Relaxed structures from a DFT study of interstitial Cl in AlF3 (R-3c)

They can include metastable forms and reference structures, such as a clean host or a free molecule. Learned potentials proposed many of the starting structures, and made any amorphous part.

A periodic cell (Al38ClF114, charge +1), relaxed in r2SCAN:
153
Lattice="0 0 -12.4844 7.326 9.8692 4.1615 12.21 -1.4099 -4.1615" pbc="T T T"
F 12.628 0.044 -15.623
Al 12.114 1.269 -14.449
F 11.169 0.185 -13.482
F 6.32 0.35 -13.519
F 13.622 1.022 -13.534
F 8.77 1.056 -13.518
F 16.082 5.288 -13.52
F 11.771 2.65 -13.335
Al 4.888 0.01 -12.476
Al 9.721 -0.04 -12.436
Al 12.209 4.219 -12.43
F 8.354 3.173 -11.461
F 12.622 5.662 -11.454
F 10.745 -1.095 -11.399
F 3.452 -0.32 -11.44
F 8.297 -0.321 -11.42
F 5.312 1.422 -11.437
F 10.176 1.393 -11.44
F 13.242 3.185 -11.415
F 5.909 3.904 -11.445
F 10.78 3.894 -11.409
F 15.677 3.889 -11.436
F 15.666 7.403 -11.436
F 18.099 8.151 -11.433
Al 4.909 2.827 -10.39
Al 9.759 2.81 -10.393
Al 14.669 2.821 -10.387
Al 12.213 7.072 -10.399
Al 17.09 7.056 -10.403
F 2.032 -0.004 -9.352
F 6.879 -0.006 -9.357
F 11.787 -0.01 -9.353
F 8.745 1.743 -9.368
F 13.645 1.743 -9.365
F 3.865 1.769 -9.369
F 6.324 2.486 -9.353
F 11.19 2.465 -9.361
F 4.471 4.239 -9.366
F 9.339 4.229 -9.361
F 6.319 5.985 -9.37
F 11.191 5.997 -9.379
F 16.096 5.968 -9.37
F 8.749 6.721 -9.366
F 13.641 6.707 -9.363
F 11.789 8.478 -9.36
F 14.241 4.228 -9.348
F 16.627 8.432 -9.33
Al 2.452 1.404 -8.308
Al 7.322 1.398 -8.32
Al 12.209 1.4 -8.329
Al 4.896 5.644 -8.317
Al 14.666 5.646 -8.327
Al 9.76 5.655 -8.342
F 8.334 0.288 -7.325
F 3.453 0.357 -7.262
F 13.235 0.371 -7.26
F 0.998 1.079 -7.286
F 5.898 1.093 -7.263
F 10.773 1.051 -7.282
F 2.856 2.83 -7.289
F 7.761 2.806 -7.278
F 12.634 2.826 -7.314
F 5.9 4.571 -7.287
F 10.789 4.606 -7.309
F 15.689 4.579 -7.287
F 8.348 5.293 -7.277
F 13.241 5.301 -7.27
F 5.313 7.063 -7.29
F 10.178 7.068 -7.3
F 15.078 7.058 -7.289
F 8.328 8.834 -7.28
F 13.211 8.8 -7.28
Al 9.76 -0.066 -6.291
Al 7.319 4.228 -6.256
Al 12.2 4.225 -6.292
Al 9.767 8.473 -6.259
Al 0.005 0.002 -6.238
Al 4.889 0.022 -6.225
Al 14.641 8.457 -6.237
F 11.063 3.06 -5.387
F 6.326 -0.336 -5.199
F 11.18 -0.334 -5.206
F 9.229 1.304 -5.243
F 4.462 1.416 -5.173
F 6.315 3.156 -5.215
F 8.729 3.849 -5.191
F 13.646 3.823 -5.234
F 3.882 3.89 -5.191
F 6.93 5.643 -5.2
F 11.804 5.618 -5.184
F 16.684 5.63 -5.215
F 8.768 7.394 -5.219
F 13.632 7.385 -5.226
F 18.552 7.36 -5.213
F 6.328 8.144 -5.22
F 11.189 8.11 -5.209
F 16.082 8.105 -5.204
F 14.241 1.427 -5.147
Al 9.694 2.666 -4.274
Al 12.196 -1.405 -4.174
Al 4.897 2.831 -4.153
Al 14.797 2.855 -4.234
Al 17.116 7.035 -4.184
Al 7.339 7.081 -4.192
Al 12.223 7.098 -4.171
F 10.174 4.376 -3.259
F 5.358 4.258 -3.151
F 15.064 4.279 -3.171
F 17.566 8.434 -3.152
F 2.891 0.047 -3.1
F 7.771 0.022 -3.131
F 10.693 1.605 -3.119
F 5.921 1.771 -3.116
F 3.474 2.521 -3.081
F 8.373 2.502 -3.1
Cl 11.979 3.822 -3.12
F 8.357 6.027 -3.117
F 13.304 6.131 -3.115
F 10.82 6.726 -3.066
F 15.715 6.722 -3.099
F 5.92 6.752 -3.144
F 7.773 8.481 -3.137
F 12.621 8.512 -3.142
F 13.358 2.542 -2.976
Al 2.453 1.438 -2.06
Al 7.334 1.409 -2.064
Al 4.94 5.671 -2.126
Al 14.682 5.684 -2.061
Al 9.722 5.774 -2.004
F 3.964 4.563 -1.09
F 8.764 4.585 -1.083
F 13.616 4.575 -1.051
F 6.354 5.323 -1.062
F 16.086 8.744 -1.067
F 1.424 0.37 -1.033
F 3.877 1.096 -1.017
F 6.927 2.833 -1.043
F 11.139 5.266 -1.007
F 14.23 7.046 -1.001
F 9.304 7.123 -0.99
F 11.2 8.816 -1.029
F 8.767 9.569 -1.025
Al 7.336 4.244 -0.001
Al 9.775 8.527 0.04
Al 14.66 8.47 0.008
F 3.485 3.2 1.032
F 7.776 5.657 1.025
F 5.912 7.371 1.021
F 10.783 7.424 1.043
F 13.231 8.143 1.055
F 8.343 8.167 1.072
Al 7.328 7.06 2.076
F 6.889 8.466 3.122

A periodic cell (Al38ClF114, charge +3), relaxed in r2SCAN:
153
Lattice="0 0 -12.4844 7.326 9.8692 4.1615 12.21 -1.4099 -4.1615" pbc="T T T"
F 12.588 -0.086 -15.617
Al 12.179 1.331 -14.612
F 13.643 1.11 -13.585
F 11.768 2.762 -13.565
F 6.31 0.349 -13.519
F 11.203 0.293 -13.533
F 8.77 1.078 -13.523
F 13.707 4.496 -13.295
F 16.153 5.392 -13.281
Al 9.777 0.004 -12.49
Al 4.866 0.054 -12.474
Al 12.13 4.074 -12.483
Al 14.662 5.64 -12.331
F 10.812 -1.073 -11.465
F 3.39 -0.268 -11.487
F 8.334 -0.322 -11.478
F 10.201 1.433 -11.456
F 18 8.035 -11.508
F 5.327 1.435 -11.436
F 8.338 3.184 -11.418
F 5.881 3.937 -11.429
F 10.773 3.944 -11.396
F 15.448 4.183 -11.429
F 13.005 5.685 -11.432
F 15.519 7.047 -11.432
F 13.136 3.132 -11.339
Al 4.9 2.842 -10.409
Al 9.757 2.81 -10.371
Al 14.593 2.779 -10.313
Al 17.17 7.004 -10.312
Al 12.213 7.133 -10.323
F 6.925 -0.003 -9.352
F 11.785 -0.023 -9.383
F 1.973 0.057 -9.413
F 3.887 1.798 -9.369
F 6.324 2.516 -9.359
F 11.207 2.464 -9.357
F 6.371 5.99 -9.405
F 11.232 5.962 -9.407
F 8.783 6.725 -9.406
F 16.645 8.441 -9.402
F 8.763 1.736 -9.345
F 13.65 1.694 -9.313
F 9.356 4.23 -9.339
F 14.215 4.227 -9.304
F 4.451 4.294 -9.338
F 16.103 5.956 -9.308
F 13.655 6.737 -9.315
F 11.748 8.493 -9.323
Al 2.445 1.47 -8.379
Al 7.326 1.432 -8.318
Al 12.186 1.374 -8.302
Al 5.065 5.62 -8.315
Al 14.652 5.646 -8.258
Al 9.767 5.656 -8.329
F 8.301 0.326 -7.258
F 13.196 0.255 -7.316
F 3.429 0.376 -7.331
F 5.871 1.08 -7.327
F 10.752 1.063 -7.275
F 1.033 1.188 -7.317
F 7.751 2.822 -7.259
F 12.626 2.792 -7.26
F 2.865 2.941 -7.339
F 10.788 4.616 -7.264
F 8.317 5.311 -7.293
F 10.185 7.093 -7.326
F 15.063 7.07 -7.255
F 8.245 8.75 -7.32
F 13.188 8.825 -7.262
F 5.865 4.521 -7.231
F 15.681 4.611 -7.219
F 13.229 5.294 -7.235
F 5.386 6.966 -7.164
Al 4.849 0.045 -6.297
Al 0.109 0.06 -6.322
Al 9.691 8.521 -6.32
Al 14.655 8.51 -6.274
Al 9.734 0.025 -6.228
Al 7.362 4.228 -6.202
Al 12.198 4.209 -6.236
F 6.299 -0.288 -5.255
F 14.18 1.344 -5.312
F 16.186 8.166 -5.304
F 11.152 8.255 -5.291
F 11.152 -0.362 -5.21
F 4.452 1.441 -5.245
F 9.306 1.408 -5.187
F 6.331 3.173 -5.172
F 11.196 3.166 -5.183
F 3.891 3.935 -5.244
F 8.788 3.911 -5.175
F 13.641 3.881 -5.157
F 6.933 5.654 -5.182
F 11.84 5.671 -5.17
F 16.716 5.727 -5.156
F 8.797 7.4 -5.229
F 13.639 7.397 -5.192
F 6.373 8.152 -5.146
Al 14.601 2.643 -4.254
Al 12.089 7.208 -4.322
Al 17.324 7.207 -4.342
Al 4.887 2.818 -4.165
Al 9.762 2.811 -4.141
Al 7.397 7.054 -4.143
F 3.434 2.449 -3.171
F 13.157 2.356 -3.225
Cl 14.986 5.688 -3.157
F 15.24 7.352 -3.22
F 12.625 8.448 -3.165
F 7.856 8.503 -3.171
F 17.5 8.488 -3.156
F 2.928 -0.059 -3.134
F 7.804 -0.012 -3.081
F 5.903 1.731 -3.13
F 10.74 1.693 -3.13
F 8.326 2.496 -3.105
F 5.268 4.225 -3.102
F 10.245 4.197 -3.077
F 8.429 5.994 -3.13
F 10.933 6.647 -3.1
F 5.955 6.725 -3.082
F 13.375 5.81 -3.027
F 14.919 3.931 -2.941
Al 2.439 1.335 -2.141
Al 7.326 1.436 -2.052
Al 4.916 5.644 -2.074
Al 9.817 5.607 -2.065
F 1.411 0.293 -1.072
F 3.867 1.097 -1.064
F 9.425 7.04 -1.07
F 6.521 8.776 -1.123
F 11.251 8.796 -1.087
F 8.858 9.574 -1.099
F 6.895 2.834 -1.019
F 3.846 4.639 -0.984
F 8.788 4.573 -1.02
F 6.316 5.309 -1.028
F 11.285 5.277 -0.996
F 16.048 8.756 -1.009
F 14.154 7.035 -0.833
Al 9.821 8.453 -0.05
Al 7.335 4.233 0.007
Al 19.491 8.427 -0.045
Al 14.581 8.614 -0.012
F 3.45 3.103 1.001
F 7.726 5.685 0.995
F 10.881 7.346 0.985
F 5.802 7.479 1.039
F 8.359 8.126 0.97
F 13.25 8.209 1.125
Al 7.364 7.083 2.029
F 6.872 8.451 3.061

A periodic cell (Al38ClF114, atomic moments summing to 0.8 μB), relaxed in r2SCAN:
153
Lattice="0 0 -12.4844 7.326 9.8692 4.1615 12.21 -1.4099 -4.1615" pbc="T T T"
F 12.591 -0.056 -15.579
Al 12.19 1.349 -14.528
F 6.309 0.335 -13.524
F 11.17 0.283 -13.527
F 13.613 1.015 -13.483
F 8.75 1.069 -13.521
F 16.109 5.281 -13.531
F 11.807 2.703 -13.377
Al 4.881 -0.002 -12.478
Al 9.75 -0.008 -12.475
Al 12.204 4.222 -12.455
F 18.081 8.106 -11.461
F 10.762 -1.065 -11.428
F 3.445 -0.334 -11.441
F 8.325 -0.327 -11.438
F 5.331 1.395 -11.432
F 10.182 1.406 -11.446
F 8.341 3.156 -11.444
F 13.232 3.181 -11.412
F 5.926 3.896 -11.415
F 10.782 3.886 -11.406
F 15.671 3.886 -11.443
F 12.615 5.647 -11.432
F 15.653 7.392 -11.427
Al 12.209 -1.397 -10.404
Al 4.912 2.808 -10.393
Al 9.763 2.813 -10.394
Al 14.659 2.82 -10.395
Al 17.081 7.049 -10.407
Al 12.207 7.057 -10.399
F 2.018 -0.009 -9.352
F 6.905 0.002 -9.363
F 11.777 -0.003 -9.357
F 8.759 1.74 -9.358
F 13.644 1.742 -9.365
F 3.864 1.755 -9.371
F 6.325 2.471 -9.356
F 11.193 2.467 -9.361
F 4.469 4.221 -9.363
F 9.337 4.227 -9.358
F 14.241 4.229 -9.357
F 6.326 5.973 -9.362
F 11.19 5.99 -9.369
F 16.088 5.97 -9.367
F 8.76 6.717 -9.364
F 13.64 6.708 -9.362
F 11.78 8.46 -9.356
F 16.649 8.447 -9.35
Al 2.443 1.404 -8.309
Al 7.33 1.4 -8.316
Al 12.208 1.403 -8.326
Al 4.892 5.631 -8.322
Al 9.762 5.645 -8.328
Al 14.658 5.642 -8.325
F 8.337 0.318 -7.29
F 13.225 0.336 -7.285
F 3.44 0.365 -7.259
F 1.012 1.083 -7.258
F 5.897 1.098 -7.267
F 10.778 1.064 -7.277
F 2.87 2.827 -7.282
F 7.741 2.82 -7.299
F 12.628 2.821 -7.316
F 5.888 4.564 -7.282
F 10.788 4.591 -7.312
F 15.67 4.575 -7.281
F 8.328 5.304 -7.286
F 13.233 5.291 -7.293
F 5.302 7.045 -7.283
F 10.18 7.057 -7.286
F 15.083 7.057 -7.294
F 8.324 8.784 -7.292
F 13.224 8.801 -7.295
Al 9.769 -0.025 -6.255
Al 7.312 4.229 -6.254
Al 12.205 4.222 -6.27
Al 9.751 8.464 -6.25
Al 14.657 8.466 -6.252
Al 4.882 0.026 -6.233
F 11.087 3.118 -5.35
F 13.676 3.804 -5.281
F 11.822 5.689 -5.268
F 13.623 7.424 -5.254
F 6.315 -0.345 -5.205
F 11.199 -0.346 -5.208
F 4.457 1.418 -5.188
F 9.309 1.357 -5.204
F 14.264 1.395 -5.223
F 6.3 3.159 -5.211
F 8.72 3.838 -5.248
F 3.874 3.894 -5.192
F 6.913 5.641 -5.193
F 16.678 5.64 -5.203
F 8.751 7.389 -5.206
F 18.541 7.38 -5.215
F 6.311 8.135 -5.221
F 11.172 8.13 -5.203
F 16.083 8.108 -5.199
Al 4.886 2.829 -4.154
Al 9.721 2.772 -4.202
Al 14.726 2.79 -4.199
Al 17.123 7.047 -4.17
Al 7.31 7.082 -4.176
Al 12.22 7.102 -4.185
F 9.85 4.284 -3.178
F 7.738 8.504 -3.152
F 12.58 8.547 -3.174
F 2.882 0.011 -3.12
F 7.745 -0.008 -3.11
F 5.881 1.75 -3.111
F 10.763 1.729 -3.122
F 13.433 2.213 -3.07
F 8.305 2.425 -3.148
F 3.457 2.487 -3.117
Cl 12.142 4.112 -3.121
F 5.325 4.246 -3.132
F 15.011 4.238 -3.137
F 8.284 6.086 -3.064
F 13.401 6.295 -3.121
F 5.875 6.747 -3.139
F 10.816 6.661 -3.105
F 15.767 6.704 -3.069
F 17.554 8.461 -3.141
Al 2.448 1.403 -2.085
Al 7.311 1.401 -2.072
Al 4.904 5.66 -2.098
Al 14.689 5.675 -2.058
Al 9.704 5.688 -2.046
F 3.918 4.575 -1.059
F 1.425 0.339 -1.041
F 3.876 1.065 -1.036
F 6.903 2.821 -1.036
F 8.729 4.59 -1.02
F 13.667 4.623 -0.973
F 6.322 5.309 -1.041
F 11.107 5.285 -0.962
F 14.267 7.049 -0.986
F 9.328 7.09 -1.026
F 11.199 8.808 -1.042
F 16.089 8.778 -1.044
F 8.755 9.544 -1.029
Al 7.321 4.231 0.012
Al 9.773 8.484 0.011
Al 14.656 8.468 0.012
F 3.564 3.164 0.982
F 7.767 5.641 1.044
F 5.934 7.379 1.015
F 10.78 7.405 1.039
F 8.349 8.138 1.058
F 13.217 8.131 1.05
Al 7.336 7.045 2.078
F 6.894 8.45 3.114
Al 7.312 9.851 4.154

A periodic cell (Al38ClF114, charge +2, atomic moments summing to 0.9 μB), relaxed in r2SCAN:
153
Lattice="0 0 -12.4844 7.326 9.8692 4.1615 12.21 -1.4099 -4.1615" pbc="T T T"
F 12.606 0.066 -15.623
Al 12.148 1.235 -14.398
F 11.146 0.192 -13.491
F 6.32 0.349 -13.514
F 8.773 1.054 -13.527
F 13.65 1.05 -13.525
F 16.093 5.296 -13.522
F 11.777 2.696 -13.404
Al 4.884 0.014 -12.475
Al 9.701 -0.048 -12.428
Al 12.212 4.232 -12.403
F 8.347 3.174 -11.463
F 5.892 3.904 -11.461
F 12.626 5.669 -11.456
F 15.664 7.39 -11.45
F 10.748 -1.097 -11.409
F 3.443 -0.312 -11.447
F 8.282 -0.32 -11.418
F 5.303 1.429 -11.438
F 10.174 1.393 -11.449
F 13.242 3.17 -11.43
F 10.775 3.887 -11.424
F 15.669 3.89 -11.447
F 18.091 8.162 -11.439
Al 4.907 2.829 -10.387
Al 9.751 2.805 -10.393
Al 14.676 2.819 -10.386
Al 12.21 7.083 -10.393
Al 17.092 7.056 -10.41
F 2.026 0.009 -9.362
F 11.783 -0.012 -9.361
F 8.741 1.736 -9.371
F 13.643 1.749 -9.366
F 3.87 1.766 -9.365
F 6.322 2.488 -9.352
F 11.188 2.466 -9.364
F 4.462 4.244 -9.374
F 9.343 4.23 -9.367
F 14.238 4.231 -9.357
F 6.319 5.98 -9.373
F 11.195 5.996 -9.377
F 16.102 5.969 -9.375
F 8.746 6.727 -9.375
F 13.642 6.711 -9.366
F 11.784 8.486 -9.36
F 6.87 -0.018 -9.349
F 16.62 8.431 -9.335
Al 9.753 5.661 -8.352
Al 2.471 1.392 -8.295
Al 7.319 1.396 -8.323
Al 12.206 1.394 -8.337
Al 4.899 5.641 -8.316
Al 14.674 5.65 -8.34
F 3.463 0.326 -7.268
F 8.334 0.287 -7.324
F 13.237 0.375 -7.262
F 10.772 1.047 -7.282
F 1.002 1.076 -7.295
F 5.896 1.072 -7.266
F 2.867 2.818 -7.278
F 7.763 2.802 -7.274
F 12.627 2.821 -7.306
F 5.887 4.559 -7.292
F 10.775 4.602 -7.301
F 15.694 4.578 -7.297
F 8.337 5.295 -7.293
F 13.243 5.309 -7.275
F 5.318 7.061 -7.293
F 10.175 7.07 -7.303
F 15.069 7.056 -7.287
F 8.316 8.842 -7.285
F 13.195 8.795 -7.268
Al 9.761 -0.086 -6.307
Al 7.306 4.235 -6.273
Al 12.206 4.236 -6.324
Al 9.757 8.484 -6.274
Al 4.892 0.014 -6.215
Al 14.632 8.453 -6.235
F 11.1 3.087 -5.325
F 6.33 -0.339 -5.198
F 11.174 -0.331 -5.207
F 9.244 1.285 -5.238
F 4.465 1.415 -5.176
F 14.23 1.445 -5.151
F 6.331 3.156 -5.215
F 13.642 3.841 -5.216
F 3.891 3.894 -5.195
F 8.742 3.884 -5.206
F 6.932 5.649 -5.212
F 11.79 5.606 -5.169
F 16.684 5.619 -5.228
F 8.777 7.399 -5.225
F 13.633 7.366 -5.202
F 18.551 7.354 -5.222
F 11.184 8.129 -5.215
F 16.077 8.099 -5.211
F 6.336 8.155 -5.23
Al 9.649 2.673 -4.33
Al 14.842 2.858 -4.275
Al 4.902 2.832 -4.158
Al 17.112 7.025 -4.201
Al 7.345 7.088 -4.207
Al 12.197 7.119 -4.189
F 10.251 4.342 -3.251
F 5.375 4.261 -3.168
F 15.054 4.264 -3.174
F 5.935 6.76 -3.155
F 17.557 8.415 -3.158
F 7.777 0.018 -3.135
F 2.898 0.054 -3.09
F 5.931 1.772 -3.122
F 10.83 1.839 -3.122
F 3.48 2.529 -3.08
F 8.403 2.493 -3.108
Cl 12.028 3.915 -3.119
F 8.379 6.004 -3.138
F 13.228 6.004 -3.119
F 10.808 6.71 -3.069
F 15.669 6.709 -3.136
F 7.787 8.473 -3.137
F 12.635 8.463 -3.11
F 13.287 2.595 -2.992
Al 4.96 5.675 -2.151
Al 2.455 1.445 -2.062
Al 7.33 1.4 -2.063
Al 14.708 5.677 -2.051
Al 7.333 9.867 -2.08
Al 9.696 5.812 -1.968
F 6.938 2.836 -1.056
F 3.997 4.554 -1.113
F 8.777 4.583 -1.087
F 13.606 4.561 -1.074
F 6.369 5.327 -1.078
F 16.081 8.732 -1.078
F 1.419 0.388 -1.026
F 3.875 1.11 -1.012
F 11.15 5.27 -1.03
F 14.21 7.043 -1.032
F 9.279 7.146 -0.973
F 11.197 8.812 -1.021
F 8.768 9.582 -1.022
Al 7.33 4.243 -0.002
Al 14.659 8.464 0.006
Al 19.513 8.461 -0.023
Al 9.769 8.546 0.056
F 3.449 3.206 1.044
F 7.769 5.66 1.016
F 5.891 7.364 1.02
F 10.777 7.425 1.045
F 13.23 8.139 1.048
F 8.331 8.181 1.076
Al 7.32 7.061 2.071
F 6.877 8.467 3.117

A periodic cell (Al16ClF48, charge -1), relaxed in r2SCAN:
65
Lattice="-4.884 -8.4593 0 -9.768 0 0 -4.884 -2.8198 -8.323" pbc="T T T"
Al -14.646 -2.829 -8.316
F -14.229 -9.842 -7.305
F -9.417 -9.823 -7.306
F -16.044 -8.063 -7.328
F -6.884 -5.607 -7.286
F -8.756 -3.873 -7.269
F -11.181 -3.182 -7.307
F -6.345 -3.112 -7.295
F -11.17 -8.009 -7.177
F -8.723 -7.363 -7.247
F -13.62 -7.316 -7.208
F -11.724 -5.734 -7.093
F -13.704 -3.789 -7.114
Al -14.634 -8.418 -6.259
Al -9.763 -8.43 -6.228
Al -12.192 -4.248 -6.235
Al -7.311 -4.207 -6.248
F -13.186 -8.751 -5.252
F -15.65 -9.493 -5.244
F -10.775 -9.493 -5.192
F -8.317 -8.845 -5.248
F -15.089 -7.033 -5.18
F -13.217 -5.289 -5.168
F -8.295 -5.312 -5.221
F -10.757 -4.591 -5.237
F -5.883 -4.55 -5.201
F -12.547 -2.832 -5.179
F -7.734 -2.792 -5.242
F -10.092 -7.064 -5.091
Al -17.06 -9.862 -4.169
Al -12.225 -9.841 -4.185
Al -9.734 -5.587 -4.154
Al -4.878 -5.623 -4.153
F -9.398 -4.04 -3.39
F -8.875 -1.667 -3.325
F -6.961 -8.38 -3.214
F -6.247 -2.492 -3.248
F -3.85 -1.761 -3.151
F -11.809 -8.439 -3.111
F -13.622 -6.693 -3.128
F -11.169 -5.937 -3.1
F -6.295 -5.931 -3.094
F -4.419 -4.224 -3.127
F -11.181 -2.377 -3.096
F -8.721 -6.525 -2.99
Al -7.27 -7.053 -2.054
Al -12.195 -7.006 -2.073
Al -9.679 -2.827 -2.057
Al -4.886 -2.82 -2.105
F -5.78 -7.526 -1.197
F -8.751 -4.248 -1.24
F -10.959 -3.783 -1.15
F -8.296 -8.151 -1.056
F -5.835 -3.972 -1.069
F -5.169 -1.37 -1.092
F -13.217 -7.956 -0.964
F -10.756 -7.378 -1.05
F -12.635 -5.593 -1.048
F -3.516 -3.132 -0.999
Cl -7.728 -2.055 -1.004
F -10.28 -1.431 -0.981
F -7.41 -5.92 -0.736
Al -9.737 -8.444 -0.012
Al -7.349 -4.213 -0.047
Al -2.458 -4.184 -0.011

A periodic cell (Al38ClF114, charge -1), relaxed in r2SCAN:
153
Lattice="0 0 -12.4844 7.326 9.8692 4.1615 12.21 -1.4099 -4.1615" pbc="T T T"
F 12.62 0.011 -15.601
Al 12.184 1.421 -14.562
F 6.33 0.3 -13.551
F 11.164 0.321 -13.55
F 8.748 1.05 -13.525
F 13.534 1.082 -13.46
F 11.755 2.838 -13.538
Al 4.89 0.025 -12.491
Al 9.761 -0.011 -12.479
Al 12.204 4.23 -12.489
F 5.196 1.565 -11.714
F 8.413 3.134 -11.562
F 10.23 1.39 -11.464
F 10.792 3.872 -11.456
F 10.782 -1.088 -11.444
F 3.455 -0.329 -11.443
F 8.348 -0.337 -11.423
F 13.206 3.159 -11.44
F 15.607 3.923 -11.413
F 12.617 5.642 -11.444
F 15.642 7.403 -11.425
F 18.095 8.121 -11.441
Al 4.955 2.805 -10.376
Al 9.774 2.786 -10.42
Al 14.633 2.815 -10.393
Al 12.216 7.052 -10.397
Al 17.079 7.051 -10.394
F 5.875 1.384 -9.557
F 1.991 -0.002 -9.35
F 8.824 1.657 -9.377
F 13.637 1.731 -9.353
F 3.668 1.869 -9.448
F 11.228 2.444 -9.393
F 9.521 4.22 -9.377
F 4.332 4.274 -9.35
F 16.077 5.967 -9.355
F 8.737 6.665 -9.356
F 13.65 6.683 -9.385
F 11.781 -0.027 -9.344
Cl 6.919 3.596 -9.318
F 14.204 4.207 -9.334
F 11.21 6.012 -9.338
F 6.219 6.154 -9.316
F 11.832 8.435 -9.312
F 16.657 8.445 -9.346
F 7.223 -0.295 -9.083
Al 7.288 1.421 -8.368
Al 2.404 1.431 -8.323
Al 12.2 1.401 -8.319
Al 4.837 5.637 -8.297
Al 9.775 5.627 -8.309
Al 14.642 5.626 -8.325
F 13.205 0.336 -7.277
F 3.469 0.374 -7.311
F 1.004 1.062 -7.258
F 10.789 1.075 -7.266
F 2.839 2.824 -7.263
F 12.626 2.817 -7.28
F 10.789 4.582 -7.254
F 15.66 4.59 -7.268
F 8.347 5.256 -7.271
F 13.217 5.294 -7.273
F 5.254 7.07 -7.266
F 10.165 7.056 -7.282
F 15.023 7.07 -7.341
F 8.334 8.815 -7.282
F 8.35 0.403 -7.203
F 5.929 1.107 -7.183
F 13.242 8.933 -7.186
F 5.806 4.659 -7.111
F 7.817 2.714 -7.049
Al 4.886 0.016 -6.251
Al 9.755 0.013 -6.237
Al 7.321 4.204 -6.214
Al 12.214 4.223 -6.226
Al 14.688 8.427 -6.219
Al 9.765 8.477 -6.241
F 16.195 7.948 -5.348
F 6.296 -0.353 -5.187
F 11.192 -0.34 -5.204
F 4.433 1.4 -5.179
F 9.375 1.407 -5.157
F 14.237 1.4 -5.192
F 11.202 3.158 -5.187
F 3.851 3.884 -5.19
F 13.641 3.876 -5.196
F 6.935 5.641 -5.177
F 11.78 5.627 -5.182
F 16.707 5.577 -5.155
F 13.637 7.316 -5.241
F 18.579 7.347 -5.177
F 8.755 7.403 -5.204
F 6.311 8.123 -5.202
F 11.197 8.116 -5.211
F 6.303 3.17 -5.142
F 8.764 3.936 -5.137
Al 12.203 -1.395 -4.155
Al 4.864 2.812 -4.151
Al 17.114 7.026 -4.16
Al 7.325 7.053 -4.161
Al 12.214 7.056 -4.172
Al 9.764 2.831 -4.15
Al 14.665 2.815 -4.144
F 2.83 0.006 -3.151
F 7.752 0.006 -3.138
F 5.874 1.735 -3.112
F 10.765 1.756 -3.11
F 3.427 2.487 -3.121
F 8.334 2.476 -3.116
F 13.206 2.482 -3.117
F 5.282 4.224 -3.12
F 10.206 4.23 -3.1
F 15.053 4.261 -3.137
F 8.347 5.999 -3.117
F 13.209 5.999 -3.111
F 5.882 6.719 -3.134
F 10.781 6.719 -3.124
F 15.658 6.722 -3.13
F 7.75 8.459 -3.124
F 12.624 8.475 -3.142
F 17.49 8.473 -3.147
Al 2.425 1.408 -2.087
Al 7.322 1.4 -2.087
Al 4.891 5.629 -2.081
Al 9.773 5.646 -2.081
Al 14.644 5.652 -2.082
Al 7.32 9.855 -2.07
F 3.855 0.987 -1.129
F 6.92 2.818 -1.081
F 3.862 4.564 -1.061
F 6.368 5.313 -1.114
F 11.194 8.8 -1.061
F 1.422 0.352 -1.036
F 8.759 4.595 -1.044
F 13.622 4.574 -1.049
F 11.2 5.322 -1.033
F 16.031 5.329 -1.007
F 9.352 7.054 -1.04
F 14.211 7.06 -1.041
F 16.09 8.785 -1.03
F 8.765 9.524 -1.049
Al 7.309 4.223 -0.021
Al 9.77 8.459 -0.008
Al 14.648 8.462 -0.003
F 5.77 3.93 0.832
F 7.704 5.629 1.049
F 8.347 8.095 1.041
F 13.218 8.124 1.048
F 3.437 3.215 1.066
F 5.901 7.403 1.053
F 10.786 7.412 1.053
Al 7.318 7.051 2.093
F 6.938 8.498 3.102

A periodic cell (Al16ClF48, charge -1), relaxed in r2SCAN:
65
Lattice="-4.884 -8.4593 0 -9.768 0 0 -4.884 -2.8198 -8.323" pbc="T T T"
Al -14.636 -11.253 -8.313
Al -12.231 -7.049 -8.307
Al -14.629 -2.825 -8.3
F -16.045 -8.238 -7.458
F -13.725 -7.539 -7.532
F -6.894 -5.57 -7.393
F -9.336 -9.866 -7.274
F -11.202 -8.112 -7.26
F -8.733 -7.424 -7.268
F -8.717 -3.866 -7.308
F -11.19 -3.245 -7.34
F -6.301 -3.133 -7.278
F -14.285 -9.905 -7.236
F -13.646 -3.895 -7.244
F -11.92 -5.699 -7.143
Al -7.288 -4.227 -6.251
Al -9.775 -8.469 -6.225
Al -14.66 -8.381 -6.208
Al -12.195 -4.187 -6.197
F -13.952 -6.868 -5.395
F -13.186 -8.987 -5.29
F -12.527 -2.673 -5.318
F -10.783 -9.54 -5.192
F -10.158 -7.035 -5.198
F -8.413 -5.162 -5.229
F -10.741 -4.535 -5.194
F -5.817 -4.479 -5.216
F -7.696 -2.865 -5.166
F -15.567 -9.589 -5.136
F -8.457 -8.909 -5.119
Cl -6.614 -7.064 -5.15
F -13.119 -4.895 -4.899
Al -14.635 -5.669 -4.191
Al -9.755 -5.621 -4.153
Al -7.323 -1.437 -4.161
Al -17.051 -9.855 -4.139
F -11.82 -8.454 -3.14
F -8.71 -6.678 -3.123
F -11.175 -5.995 -3.117
F -9.329 -4.236 -3.085
F -11.187 -2.522 -3.118
F -6.318 -2.457 -3.076
F -8.762 -1.755 -3.12
F -3.838 -1.829 -3.121
F -13.665 -6.715 -3.037
F -4.527 -4.25 -3.016
F -6.919 -8.574 -2.926
F -6.209 -5.875 -2.899
Al -12.214 -7.05 -2.076
Al -7.278 -7.03 -2.065
Al -9.758 -2.818 -2.072
Al -4.876 -2.826 -2.056
F -10.782 -7.396 -1.054
F -12.648 -5.628 -1.071
F -7.698 -5.615 -1.062
F -10.777 -3.881 -1.061
F -5.247 -1.369 -1.071
F -13.186 -8.136 -1
F -8.338 -8.039 -1.012
F -5.872 -7.399 -0.99
F -3.454 -3.172 -1.011
F -8.313 -3.118 -1.04
F -10.166 -1.409 -1.027
F -5.899 -3.795 -0.93
Al -12.192 -4.25 -0.003
